Relaxed structures from a DFT study of interstitial Ti in ZnO (P63mc)

They can include metastable forms and reference structures, such as a clean host or a free molecule. Learned potentials proposed many of the starting structures, and made any amorphous part.

A periodic cell (O36TiZn36, charge +4), relaxed in r2SCAN:
73
Lattice="9.7064 0 0 4.8532 8.406 0 0 0 10.4233" pbc="T T T"
Zn 3.178 1.838 0.021
Zn 4.825 4.682 0.049
Zn 11.341 4.666 0.003
Ti 5.133 8.175 1.063
O 9.766 1.596 1.887
O 6.47 1.86 1.943
O 13.208 7.54 1.921
O 3.244 1.85 1.981
O 8.111 4.635 1.952
O 4.861 4.668 2.014
O 11.355 4.654 1.962
O 9.737 7.451 1.961
O 6.37 7.505 2.182
Zn 11.372 6.53 2.536
Zn 4.87 0.924 2.593
Zn 3.252 3.707 2.612
Zn 6.482 3.709 2.593
Zn 9.737 3.733 2.557
Zn 8.153 6.484 2.595
Zn 7.973 0.996 2.723
Zn 1.788 1.105 2.92
Zn 4.767 6.282 2.992
O 9.73 3.68 4.5
O 11.388 6.535 4.496
O 4.858 0.946 4.552
O 8.076 0.94 4.638
O 3.247 3.704 4.573
O 6.469 3.714 4.551
O 8.099 6.518 4.56
O 1.627 0.927 4.799
O 4.845 6.521 4.876
Zn 8.103 4.615 5.118
Zn 11.335 4.658 5.132
Zn 9.754 7.478 5.088
Zn 3.322 1.887 5.297
Zn 6.437 1.883 5.258
Zn 9.665 1.892 5.269
Zn 4.864 4.524 5.273
Zn 6.552 7.438 5.256
Zn 12.863 7.517 5.296
O 8.066 4.589 7.085
O 11.337 4.639 7.105
O 9.738 7.508 7.058
O 6.424 1.877 7.219
O 4.836 4.617 7.245
O 3.233 1.864 7.267
O 9.66 1.879 7.253
O 12.898 7.496 7.316
Zn 4.789 6.485 7.425
O 6.49 7.453 7.368
Zn 1.589 1.014 7.629
Zn 8.289 6.403 7.61
Zn 11.241 6.472 7.715
Zn 4.846 0.899 7.835
Zn 8.023 0.996 7.816
Zn 6.476 3.728 7.846
Zn 9.712 3.781 7.752
Zn 3.198 3.733 7.869
Zn 6.612 7.354 9.419
O 8.219 6.453 9.623
O 9.703 3.851 9.729
O 11.21 6.473 9.707
O 4.788 0.927 9.802
O 8.084 0.946 9.847
O 3.232 3.716 9.836
O 6.429 3.777 9.813
Zn 12.744 7.446 9.962
O 1.418 0.766 10.093
O 4.886 6.745 10.144
Zn 9.609 2.086 10.251
Zn 6.391 1.895 10.405
Zn 8.05 4.686 10.413
Zn 9.672 7.484 10.421

A periodic cell (O36TiZn36, charge +4), relaxed in r2SCAN:
73
Lattice="9.7064 0 0 4.8532 8.406 0 0 0 10.4233" pbc="T T T"
Zn 4.857 4.689 0.002
O 3.283 1.931 1.898
O 6.464 7.424 1.9
O 9.725 7.477 1.921
Zn 7.993 0.887 1.961
O 6.425 1.926 1.979
Zn 9.717 3.855 1.965
O 4.856 4.685 1.961
O 8.034 4.698 1.976
O 11.389 4.706 1.974
O 12.963 7.419 1.977
Zn 1.82 0.835 2.296
O 9.704 1.879 2.326
Zn 4.837 0.917 2.548
Zn 8.112 6.572 2.547
Zn 3.268 3.757 2.609
Zn 6.438 3.771 2.612
Zn 4.874 6.521 2.61
Zn 11.314 6.56 2.624
Ti 9.753 1.861 4.192
O 4.787 0.922 4.522
O 1.599 0.971 4.5
O 8.097 6.628 4.52
O 3.206 3.752 4.57
O 6.491 3.752 4.597
O 4.851 6.602 4.572
O 11.34 6.551 4.591
O 8.213 1.099 4.836
O 9.66 3.569 4.816
Zn 6.293 1.885 5.11
Zn 8.027 4.84 5.109
Zn 3.25 1.921 5.21
Zn 4.826 4.718 5.154
Zn 11.346 4.701 5.237
Zn 6.47 7.471 5.208
Zn 9.73 7.487 5.197
Zn 12.945 7.472 5.239
Zn 8.431 2.611 6.431
O 6.599 1.899 7.14
O 8.143 4.553 7.137
O 4.838 4.692 7.109
O 9.716 7.479 7.147
O 3.237 1.867 7.152
O 11.33 4.68 7.194
O 6.488 7.486 7.152
O 12.95 7.486 7.196
Zn 1.653 0.921 7.8
Zn 4.85 0.931 7.757
O 9.622 1.928 7.775
Zn 3.256 3.739 7.768
Zn 6.367 3.801 7.83
Zn 4.872 6.535 7.766
Zn 8.103 6.549 7.755
Zn 11.322 6.552 7.769
Zn 7.94 0.723 8.136
Zn 9.836 3.976 8.129
O 4.877 0.93 9.71
O 3.277 3.751 9.728
O 4.885 6.525 9.728
O 8.125 6.543 9.709
O 11.332 6.556 9.733
O 1.678 0.918 9.827
O 6.463 3.761 9.754
Zn 9.736 1.856 9.993
O 8.046 0.908 10.101
O 9.725 3.799 10.098
Zn 3.296 1.904 10.334
Zn 6.497 7.431 10.334
Zn 6.347 1.954 10.41
Zn 7.977 4.758 10.407
Zn 11.491 4.752 10.419
Zn 12.978 7.308 10.42
Zn 9.726 7.483 10.371

A periodic cell (O36TiZn36, charge +4), relaxed in r2SCAN:
73
Lattice="9.7064 0 0 4.8532 8.406 0 0 0 10.4233" pbc="T T T"
Zn 9.728 1.886 0.014
Zn 8.115 4.622 0.01
Zn 9.685 7.468 0.018
Ti 4.851 6.446 1.597
O 3.325 1.892 1.908
O 6.425 1.864 1.904
O 4.852 4.663 1.903
O 9.714 1.807 2.004
O 11.333 4.634 1.956
O 8.049 4.674 1.974
O 9.672 7.43 1.985
O 13.022 7.383 1.981
O 6.242 7.433 2.278
Zn 8.003 1.009 2.489
Zn 1.741 1.097 2.515
Zn 4.867 0.884 2.589
Zn 3.205 3.716 2.609
Zn 6.495 3.686 2.599
Zn 9.685 3.731 2.554
Zn 8.08 6.505 2.645
Zn 11.26 6.467 2.602
Zn 4.956 8.02 3.841
O 8.229 0.765 4.491
O 4.896 0.886 4.542
O 6.493 3.677 4.545
O 9.72 3.719 4.512
O 11.337 6.487 4.549
O 1.584 0.824 4.566
O 3.262 3.701 4.552
O 8.111 6.507 4.601
Zn 6.511 1.812 5.15
O 4.896 6.584 5.115
Zn 3.295 1.834 5.152
Zn 4.885 4.583 5.193
Zn 8.112 4.62 5.175
Zn 11.333 4.619 5.185
Zn 9.743 7.44 5.189
Zn 9.73 1.96 5.261
Zn 12.72 7.41 5.467
Zn 6.76 7.439 5.559
O 3.261 1.809 7.105
O 6.499 1.795 7.1
O 8.111 4.609 7.132
O 11.312 4.619 7.144
O 9.729 7.43 7.148
O 9.698 1.848 7.178
O 4.873 4.565 7.221
Zn 4.849 6.458 7.425
O 12.906 7.444 7.403
O 6.524 7.452 7.515
Zn 6.532 3.646 7.728
Zn 3.198 3.668 7.725
Zn 4.876 0.886 7.757
Zn 8.095 0.967 7.827
Zn 1.632 1.053 7.796
Zn 9.709 3.711 7.829
Zn 8.25 6.395 7.827
Zn 11.255 6.429 7.841
O 4.87 0.888 9.732
O 3.184 3.696 9.717
O 6.543 3.696 9.719
O 1.619 0.98 9.794
O 8.119 0.968 9.809
O 9.706 3.709 9.787
O 8.13 6.466 9.801
O 11.272 6.475 9.812
Zn 6.563 7.506 9.766
Zn 4.863 4.435 10.085
Zn 12.774 7.54 10.142
O 4.875 6.512 10.16
Zn 3.289 1.84 10.354
Zn 6.448 1.85 10.354
Zn 11.31 4.615 10.415

A periodic cell (O70TiZn70, charge +4), relaxed in r2SCAN:
141
Lattice="9.7064 5.604 -5.2116 3.2355 11.208 5.2116 11.3242 -2.802 5.2116" pbc="T T T"
O 9.682 7.518 -3.256
O 8.102 4.69 -3.195
O 11.321 4.669 -3.204
Zn 11.299 6.562 -2.65
Zn 6.461 3.771 -2.622
Zn 9.708 3.773 -2.575
Zn 8.099 6.558 -2.6
O 12.962 3.713 -0.694
O 16.201 3.754 -0.673
O 14.459 6.466 -0.719
O 11.283 6.563 -0.677
O 1.58 0.948 -0.621
O 6.412 3.778 -0.639
O 8.053 6.592 -0.63
O 12.935 9.342 -0.618
O 9.705 9.367 -0.616
O 11.337 12.156 -0.572
O 14.54 12.151 -0.578
O 12.926 14.939 -0.572
O 9.691 3.77 -0.484
Zn 9.745 1.866 -0.309
Zn 6.349 1.927 -0.084
Zn 13.017 1.87 -0.087
Zn 7.991 4.739 -0.069
Zn 11.419 4.724 -0.109
Zn 15.936 7.444 -0.139
Zn 3.203 1.88 -0.024
Zn 14.568 4.62 -0.026
Zn 17.784 4.641 0.013
Zn 4.796 4.704 0.026
Zn 9.688 7.501 -0.017
Zn 12.886 7.471 -0.034
Zn 11.317 10.283 0.031
Zn 14.527 10.286 -0.002
Zn 6.414 7.451 0.053
Zn 8.095 10.268 0.05
Zn 12.933 13.091 0.097
Zn 18.023 8.258 1.051
O 3.196 1.9 1.947
O 6.392 1.911 1.95
O 13.025 1.927 1.907
O 16.188 1.882 1.922
O 11.396 4.688 1.908
O 14.598 4.697 1.935
O 12.991 7.457 1.935
O 16.295 7.505 1.875
O 17.828 10.135 1.89
Zn 7.947 0.858 2
O 1.582 4.691 1.977
O 4.804 4.695 2
O 8.014 4.712 1.96
O 17.786 4.654 1.962
O 6.428 7.469 2.012
O 9.737 7.454 1.957
O 8.075 10.266 2.018
O 11.321 10.28 2.019
O 14.556 10.27 1.973
O 16.213 13.031 1.97
Zn 9.702 3.906 2.062
O 9.711 13.085 2.073
O 12.933 13.077 2.125
O 19.352 7.5 2.18
O 9.701 1.875 2.277
Zn 11.612 0.79 2.355
Zn 4.765 0.895 2.506
Zn 16.197 14.928 2.541
Zn 14.626 0.948 2.605
Zn 3.194 3.746 2.619
Zn 16.169 3.718 2.604
Zn 6.406 3.769 2.573
Zn 12.999 3.776 2.59
Zn 14.601 6.545 2.576
Zn 8.083 6.618 2.557
Zn 11.364 6.559 2.583
Zn 21.019 6.56 2.618
Zn 6.451 9.34 2.612
Zn 9.69 9.32 2.581
Zn 12.933 9.314 2.563
Zn 8.056 12.14 2.59
Zn 14.6 12.128 2.589
Zn 17.835 12.089 2.553
Zn 4.811 6.557 2.653
Zn 16.101 9.368 2.682
Zn 11.29 12.115 2.669
Zn 17.802 6.366 2.816
Zn 19.561 9.395 2.837
Ti 9.75 1.837 4.154
O 11.314 0.953 4.475
O 14.575 6.529 4.533
O 8.091 6.646 4.536
O 12.957 9.276 4.538
O 17.829 12.101 4.517
O 9.688 -1.838 4.574
O 14.528 0.949 4.569
O 6.495 3.714 4.586
O 12.905 3.734 4.556
O 16.142 3.743 4.568
O 11.312 6.48 4.555
O 9.7 9.326 4.555
O 16.196 9.321 4.603
O 6.438 9.367 4.591
O 8.038 12.135 4.571
O 14.593 12.103 4.626
O 21.057 12.147 4.598
O 8.186 1.061 4.699
O 9.639 3.583 4.688
O 17.771 6.537 4.707
O 19.438 9.37 4.738
O 11.304 12.141 4.769
Zn 7.982 4.873 5.09
Zn 11.342 10.16 5.124
Zn 11.306 -0.971 5.224
Zn 12.99 1.913 5.249
Zn 14.542 4.678 5.22
Zn 12.945 7.411 5.191
Zn 6.435 7.527 5.206
Zn 9.748 7.485 5.197
Zn 14.543 10.199 5.178
Zn 4.835 10.289 5.23
Zn 8.085 10.26 5.161
Zn 19.424 13.076 5.161
Zn 22.651 13.095 5.244
Zn 11.348 4.668 5.26
Zn 16.136 7.464 5.271
Zn 17.783 10.284 5.263
Zn 21.085 10.312 5.309
O 8.108 10.249 7.138
O 11.343 10.199 7.139
O 11.34 4.667 7.207
O 14.538 4.671 7.186
O 9.729 7.425 7.167
O 12.958 7.438 7.163
O 16.143 7.451 7.224
O 14.542 10.201 7.161
O 17.755 10.293 7.223
Zn 11.358 6.54 7.838
Zn 9.691 9.297 7.78
Zn 12.937 9.268 7.819
Zn 16.189 9.288 7.84
Zn 12.963 3.741 7.877
Zn 14.548 6.511 7.877

A periodic cell (O70TiZn70, charge +4), relaxed in r2SCAN:
141
Lattice="9.7064 5.604 -5.2116 3.2355 11.208 5.2116 11.3242 -2.802 5.2116" pbc="T T T"
O 8.158 4.635 -3.304
O 9.761 7.484 -3.28
O 11.338 4.669 -3.188
Zn 6.562 3.706 -2.666
Zn 8.212 6.481 -2.71
Zn 11.35 6.555 -2.578
Zn 9.736 3.724 -2.544
O 1.602 0.902 -0.655
O 6.549 3.676 -0.67
O 8.136 6.485 -0.696
O 9.717 9.314 -0.686
O 12.954 9.36 -0.666
O 11.309 12.116 -0.671
O 9.718 3.732 -0.589
O 11.327 6.549 -0.619
O 14.548 6.547 -0.602
O 17.78 6.528 -0.577
Zn 6.592 7.547 -0.636
O 16.184 3.738 -0.487
O 12.957 3.757 -0.548
O 14.56 12.204 -0.482
Zn 4.854 4.375 -0.291
Zn 8.153 10.307 -0.09
Zn 3.22 1.81 -0.02
Zn 6.47 1.8 0.026
Zn 9.694 1.859 0.022
Zn 12.943 1.868 -0.002
Zn 8.116 4.654 0.02
Zn 11.323 4.686 0.019
Zn 17.831 4.68 0.046
Zn 9.716 7.474 0.001
Zn 12.931 7.499 -0.001
Zn 16.163 7.504 -0.018
Zn 11.314 10.241 -0.018
Zn 14.541 10.291 -0.003
Zn 14.547 4.709 0.058
Zn 12.809 12.95 0.184
Ti 4.865 6.464 1.562
O 3.253 1.861 1.949
O 1.654 4.686 1.931
O 4.844 4.67 1.863
O 19.456 7.504 1.941
O 8.214 10.322 1.894
O 11.335 10.283 1.943
O 9.738 13.067 1.95
O 4.837 -0.95 1.993
O 6.436 1.872 1.993
O 9.662 1.878 2.001
O 12.918 1.859 1.979
O 8.026 4.722 1.98
O 11.275 4.693 1.991
O 9.637 7.489 1.966
O 12.894 7.503 1.976
O 16.155 7.518 1.963
O 14.553 10.297 1.967
O 17.794 10.295 1.982
O 16.196 1.835 2.067
O 14.533 4.702 2.1
O 6.285 7.462 2.134
O 12.921 13.067 2.082
O 16.186 13.082 2.136
O 17.817 4.68 2.153
Zn 16.15 3.719 2.35
Zn 14.505 0.88 2.515
Zn 17.806 6.671 2.502
Zn 6.638 9.558 2.502
Zn 4.842 0.91 2.634
Zn 8.062 0.945 2.642
Zn 11.283 0.93 2.573
Zn 3.18 3.685 2.604
Zn 6.499 3.7 2.629
Zn 9.662 3.749 2.589
Zn 12.86 3.714 2.557
Zn 21.05 6.54 2.554
Zn 11.279 6.56 2.586
Zn 14.529 6.635 2.562
Zn 9.772 9.336 2.627
Zn 12.942 9.371 2.601
Zn 16.166 9.388 2.606
Zn 19.426 9.372 2.564
Zn 8.131 12.18 2.601
Zn 8.103 6.542 2.671
Zn 11.297 12.102 2.67
Zn 14.544 12.123 2.679
Zn 17.821 12.124 2.7
Zn 16.185 14.964 2.701
Zn 4.903 8.168 3.646
O 11.302 0.924 4.55
O 14.49 0.875 4.52
O 17.792 6.618 4.539
O 3.346 9.226 4.472
O 6.405 9.263 4.519
O 19.417 9.359 4.534
O 9.708 -1.898 4.614
O 9.67 3.744 4.564
O 12.887 3.704 4.564
O 6.443 3.768 4.569
O 8.104 6.542 4.614
O 11.295 6.543 4.565
O 14.538 6.628 4.586
O 9.682 9.331 4.589
O 12.907 9.392 4.575
O 16.158 9.361 4.586
O 8.077 12.099 4.573
O 11.317 12.12 4.622
O 14.554 12.145 4.641
O 21.07 12.13 4.59
O 17.826 12.138 4.667
O 16.187 3.73 4.895
Zn 14.366 4.793 4.918
Zn 11.331 -0.923 5.171
Zn 12.904 1.832 5.174
Zn 9.711 1.882 5.169
Zn 8.074 4.658 5.224
Zn 11.263 4.683 5.181
Zn 12.854 7.547 5.153
Zn 16.177 7.519 5.184
Zn 8.087 10.243 5.244
Zn 17.798 10.245 5.2
Zn 14.536 10.277 5.226
Zn 21.022 10.254 5.192
Zn 19.456 13.039 5.247
Zn 22.707 13.031 5.155
Zn 9.717 7.485 5.269
Zn 4.864 10.343 5.317
Zn 11.287 10.272 5.269
Zn 6.592 7.363 5.452
O 12.833 7.53 7.144
O 14.677 4.639 7.178
O 11.361 4.695 7.157
O 16.186 7.398 7.198
O 9.677 7.498 7.239
O 14.536 10.244 7.207
O 17.796 10.211 7.179
O 11.261 10.287 7.243
Zn 14.419 6.714 7.684
Zn 12.894 3.706 7.805
Zn 11.269 6.537 7.832
Zn 16.159 9.341 7.804
Zn 12.886 9.397 7.84
Zn 9.675 9.345 7.92

A periodic cell (O36TiZn36, charge +4), relaxed in r2SCAN:
73
Lattice="9.7064 0 0 4.8532 8.406 0 0 0 10.4233" pbc="T T T"
Zn 4.865 4.697 0.001
Zn 9.57 7.415 0.107
Zn 6.365 2.123 0.357
Zn 13.103 7.288 0.356
O 3.271 1.887 1.885
O 8.064 4.694 1.945
O 11.336 4.728 1.883
O 6.46 7.471 1.943
O 9.714 1.891 1.953
O 4.851 4.694 1.966
O 9.672 7.477 2.019
O 6.449 1.892 2.242
O 12.931 7.468 2.238
Zn 1.651 0.931 2.499
Zn 3.227 3.757 2.545
Zn 9.704 3.794 2.497
Zn 8.15 0.983 2.612
Zn 8.037 6.532 2.639
Zn 4.756 0.904 2.663
Zn 6.466 3.872 2.679
Zn 4.949 6.504 2.682
Zn 11.229 6.504 2.665
O 1.662 0.902 4.469
O 3.243 3.767 4.518
O 9.68 3.82 4.468
O 8.047 6.536 4.602
O 4.804 0.915 4.657
O 8.104 0.968 4.734
O 6.454 3.789 4.653
O 4.869 6.54 4.654
O 11.264 6.542 4.657
Zn 6.388 1.92 4.841
Zn 12.924 7.412 4.857
Zn 9.918 2.01 5.009
Zn 3.182 1.927 5.141
Zn 11.323 4.631 5.138
Zn 8.102 4.688 5.244
Zn 9.629 7.45 5.231
Zn 6.475 7.508 5.245
Zn 4.816 4.679 5.27
Zn 8.204 1.031 6.759
O 9.803 1.946 7.015
O 3.113 1.928 7.123
O 11.298 4.566 7.121
O 8.032 4.617 7.208
O 4.837 4.678 7.237
O 6.382 7.476 7.209
O 9.662 7.464 7.245
O 6.504 1.637 7.547
O 12.739 7.652 7.543
Zn 4.603 0.945 7.593
Zn 11.196 6.346 7.595
Zn 1.546 0.925 7.811
Zn 3.223 3.75 7.819
Zn 6.432 3.691 7.847
Zn 9.649 3.712 7.813
Zn 4.784 6.55 7.845
Zn 7.98 6.49 7.793
Ti 6.807 0.219 8.892
O 5.093 0.856 9.718
O 11.365 6.819 9.722
O 1.63 0.956 9.773
O 6.465 3.742 9.814
O 3.247 3.771 9.777
O 9.716 3.779 9.773
O 8.068 6.544 9.754
O 4.843 6.56 9.809
O 7.994 0.898 10.041
Zn 3.232 1.909 10.363
Zn 9.764 1.932 10.412
Zn 8.085 4.697 10.411
Zn 11.337 4.708 10.357
Zn 6.48 7.488 10.409

A periodic cell (O36TiZn36, charge +4), relaxed in r2SCAN:
73
Lattice="9.7064 0 0 4.8532 8.406 0 0 0 10.4233" pbc="T T T"
Zn 3.359 1.79 0.175
Zn 9.555 1.737 0.254
Zn 11.373 4.953 0.433
O 6.476 1.85 1.949
O 4.797 4.676 1.903
O 8.099 4.685 1.942
O 6.461 7.529 1.898
O 9.714 7.501 1.947
O 12.93 7.512 1.956
O 3.236 1.877 2.078
O 9.701 1.875 2.137
O 11.319 4.689 2.312
Zn 6.443 3.728 2.471
Zn 4.842 6.564 2.514
Zn 8.086 6.584 2.516
Zn 4.893 0.926 2.645
Zn 1.627 0.912 2.674
Zn 8.034 0.926 2.694
Zn 3.314 3.712 2.712
Zn 9.611 3.733 2.694
Zn 11.32 6.702 2.683
O 6.458 3.705 4.442
O 4.832 6.595 4.485
O 8.117 6.617 4.486
O 1.634 0.925 4.646
O 4.892 0.939 4.611
O 8.097 0.948 4.659
O 11.33 6.606 4.651
O 3.265 3.73 4.772
O 9.666 3.746 4.782
Zn 11.332 4.734 4.809
Zn 7.911 4.8 5.035
Zn 4.981 4.77 5.067
Zn 6.468 7.427 5.135
Zn 3.273 1.772 5.196
Zn 9.725 1.78 5.192
Zn 6.482 1.909 5.227
Zn 9.694 7.496 5.262
Zn 12.97 7.487 5.265
Zn 9.551 3.869 6.911
O 7.941 4.761 7.046
Zn 3.398 3.813 7.054
O 4.976 4.748 7.067
O 6.47 7.358 7.116
O 6.502 1.883 7.195
O 9.73 7.458 7.228
O 12.938 7.489 7.233
O 3.185 1.907 7.271
O 9.873 1.996 7.376
O 11.317 4.478 7.518
Zn 1.673 0.718 7.641
Zn 4.888 0.943 7.809
Zn 8.123 0.973 7.819
Zn 6.472 3.727 7.828
Zn 4.829 6.536 7.821
Zn 8.116 6.533 7.821
Zn 11.338 6.544 7.871
Ti 11.207 3.07 8.89
O 1.591 1.241 9.677
O 4.851 0.958 9.772
O 8.086 0.962 9.777
O 2.993 3.701 9.827
O 6.452 3.76 9.79
O 11.326 6.544 9.836
O 4.837 6.557 9.781
O 8.091 6.56 9.782
O 9.864 3.707 9.93
Zn 6.467 1.878 10.414
Zn 4.81 4.677 10.356
Zn 8.067 4.696 10.4
Zn 6.465 7.432 10.392
Zn 9.709 7.512 10.412
Zn 12.938 7.518 10.417

A periodic cell (O36TiZn36, charge +4), relaxed in HSE06:
73
Lattice="9.7064 0 0 4.8532 8.406 0 0 0 10.4233" pbc="T T T"
Zn 4.854 4.691 0.007
Zn 12.972 7.316 0
Zn 7.992 0.885 1.948
O 3.279 1.917 1.904
O 6.468 7.431 1.907
O 9.728 7.477 1.924
O 6.429 1.922 1.972
Zn 9.716 3.861 1.953
O 4.859 4.684 1.97
O 8.038 4.702 1.974
O 11.388 4.706 1.975
O 12.956 7.421 1.978
Zn 1.802 0.842 2.298
O 9.687 1.89 2.341
Zn 4.846 0.917 2.546
Zn 8.117 6.574 2.548
Zn 3.268 3.751 2.604
Zn 6.446 3.767 2.611
Zn 4.871 6.527 2.606
Zn 11.314 6.558 2.632
Ti 9.743 1.868 4.19
O 4.798 0.926 4.525
O 1.575 0.983 4.502
O 8.088 6.617 4.525
O 6.493 3.747 4.601
O 3.21 3.752 4.57
O 4.846 6.593 4.572
O 11.338 6.551 4.603
O 8.233 1.101 4.838
O 9.663 3.553 4.829
Zn 6.306 1.883 5.106
Zn 8.02 4.832 5.11
Zn 3.248 1.917 5.197
Zn 4.828 4.711 5.162
Zn 11.353 4.699 5.242
Zn 6.46 7.468 5.198
Zn 9.72 7.485 5.188
Zn 12.948 7.467 5.244
Zn 8.433 2.61 6.426
O 3.24 1.871 7.143
O 6.61 1.905 7.138
O 8.142 4.545 7.137
O 4.841 4.694 7.121
O 6.486 7.486 7.145
O 9.715 7.481 7.142
O 11.329 4.681 7.202
O 12.946 7.482 7.204
Zn 1.66 0.922 7.796
Zn 4.849 0.931 7.751
O 9.625 1.925 7.762
Zn 3.258 3.744 7.775
Zn 6.372 3.805 7.835
Zn 4.87 6.538 7.777
Zn 8.103 6.555 7.75
Zn 11.318 6.553 7.779
Zn 7.954 0.728 8.124
Zn 9.831 3.963 8.12
O 4.879 0.934 9.704
O 3.276 3.75 9.738
O 4.88 6.527 9.741
O 8.12 6.542 9.704
O 11.331 6.554 9.743
O 1.679 0.916 9.825
O 6.46 3.763 9.761
Zn 9.745 1.863 9.958
O 8.057 0.914 10.094
O 9.726 3.8 10.094
Zn 3.294 1.901 10.335
Zn 6.494 7.433 10.337
Zn 6.351 1.953 10.404
Zn 7.977 4.758 10.405
Zn 11.489 4.751 10.421
Zn 9.722 7.483 10.368

A periodic cell (O36TiZn36, charge +3, net moment 1 μB), relaxed in HSE06:
73
Lattice="9.7064 0 0 4.8532 8.406 0 0 0 10.4233" pbc="T T T"
Zn 6.379 1.939 0
Zn 4.84 4.693 0.005
Zn 11.457 4.745 0.012
Zn 12.959 7.354 0.014
O 3.314 1.918 1.881
O 6.479 7.403 1.882
O 9.73 7.476 1.924
O 6.454 1.916 1.987
O 4.846 4.691 1.971
O 8.043 4.696 1.984
O 11.375 4.713 1.988
O 12.952 7.446 1.991
Zn 8.054 0.921 2.066
Zn 9.713 3.83 2.07
O 9.765 1.874 2.206
Zn 1.825 0.83 2.276
Zn 4.863 0.917 2.553
Zn 3.256 3.744 2.608
Zn 6.437 3.77 2.613
Zn 4.871 6.539 2.61
Zn 8.121 6.569 2.556
Zn 11.32 6.565 2.647
Ti 9.838 1.811 4.195
O 1.722 0.879 4.395
O 4.822 0.925 4.528
O 8.099 6.601 4.529
O 3.17 3.744 4.576
O 6.433 3.775 4.598
O 4.83 6.606 4.58
O 11.338 6.553 4.615
O 9.596 3.611 4.812
O 8.174 1.123 4.866
Zn 6.332 1.891 5.094
Zn 8.01 4.809 5.083
Zn 3.248 1.891 5.18
Zn 4.779 4.724 5.171
Zn 11.276 4.68 5.228
Zn 6.471 7.463 5.186
Zn 9.72 7.484 5.191
Zn 12.933 7.534 5.238
Zn 8.461 2.603 6.35
O 3.234 1.871 7.137
O 8.12 4.553 7.144
O 4.829 4.697 7.135
O 6.478 7.488 7.143
O 9.708 7.483 7.15
O 6.589 1.919 7.155
O 11.311 4.685 7.202
O 12.937 7.491 7.211
Zn 4.861 0.945 7.747
O 9.626 1.932 7.726
Zn 8.096 6.542 7.744
Zn 1.648 0.928 7.802
Zn 3.236 3.747 7.769
Zn 6.375 3.803 7.841
Zn 4.856 6.546 7.779
Zn 11.318 6.554 7.785
Zn 7.966 0.765 8.103
Zn 9.807 3.948 8.109
O 4.89 0.938 9.707
O 3.257 3.758 9.736
O 4.861 6.533 9.745
O 8.12 6.531 9.703
O 1.683 0.913 9.822
O 6.452 3.763 9.779
O 11.332 6.553 9.755
O 8.063 0.92 10.063
Zn 9.755 1.866 10.06
O 9.721 3.805 10.069
Zn 3.301 1.904 10.322
Zn 6.49 7.423 10.324
Zn 7.991 4.744 10.421
Zn 9.717 7.484 10.365

A periodic cell (O36TiZn36, charge +4), relaxed in DD-RSH-CAM:
73
Lattice="9.7064 0 0 4.8532 8.406 0 0 0 10.4233" pbc="T T T"
Zn 4.856 4.688 0.008
Zn 8.005 0.892 1.908
O 3.279 1.911 1.906
Zn 9.716 3.849 1.914
O 6.47 7.436 1.909
O 9.726 7.476 1.929
O 6.43 1.919 1.964
O 4.86 4.683 1.973
O 8.04 4.703 1.965
O 11.385 4.705 1.969
O 12.955 7.425 1.971
Zn 1.792 0.85 2.306
O 9.682 1.895 2.374
Zn 4.849 0.92 2.546
Zn 8.114 6.572 2.548
Zn 3.264 3.751 2.598
Zn 6.451 3.764 2.602
Zn 4.867 6.528 2.598
Zn 11.319 6.556 2.63
Ti 9.737 1.872 4.199
O 4.801 0.928 4.529
O 1.558 0.988 4.497
O 8.085 6.613 4.529
O 3.208 3.747 4.569
O 6.497 3.742 4.597
O 11.338 6.548 4.606
O 4.847 6.589 4.57
O 8.256 1.111 4.868
O 9.657 3.529 4.867
Zn 6.317 1.878 5.104
Zn 8.023 4.826 5.107
Zn 3.244 1.912 5.192
Zn 4.83 4.705 5.159
Zn 6.457 7.469 5.194
Zn 9.718 7.484 5.181
Zn 11.358 4.695 5.251
Zn 12.951 7.458 5.252
Zn 8.427 2.62 6.435
O 3.238 1.872 7.141
O 6.619 1.908 7.136
O 8.143 4.542 7.137
O 4.845 4.691 7.12
O 6.482 7.49 7.143
O 9.715 7.482 7.14
O 11.334 4.685 7.212
O 12.947 7.479 7.213
Zn 1.665 0.922 7.803
Zn 4.845 0.931 7.752
O 9.616 1.934 7.784
Zn 3.262 3.744 7.778
Zn 6.378 3.804 7.834
Zn 4.872 6.534 7.779
Zn 8.101 6.567 7.752
Zn 11.317 6.556 7.779
Zn 7.956 0.733 8.117
Zn 9.828 3.969 8.114
O 4.877 0.936 9.704
O 3.278 3.749 9.74
O 4.879 6.525 9.742
O 8.116 6.545 9.704
O 11.331 6.554 9.743
O 1.68 0.917 9.825
O 6.459 3.764 9.76
Zn 9.742 1.866 9.917
O 8.058 0.912 10.097
O 9.726 3.803 10.098
Zn 3.293 1.899 10.341
Zn 6.49 7.435 10.343
Zn 6.351 1.952 10.401
Zn 7.975 4.761 10.402
Zn 11.488 4.751 10.418
Zn 12.97 7.318 10.419
Zn 9.722 7.483 10.371
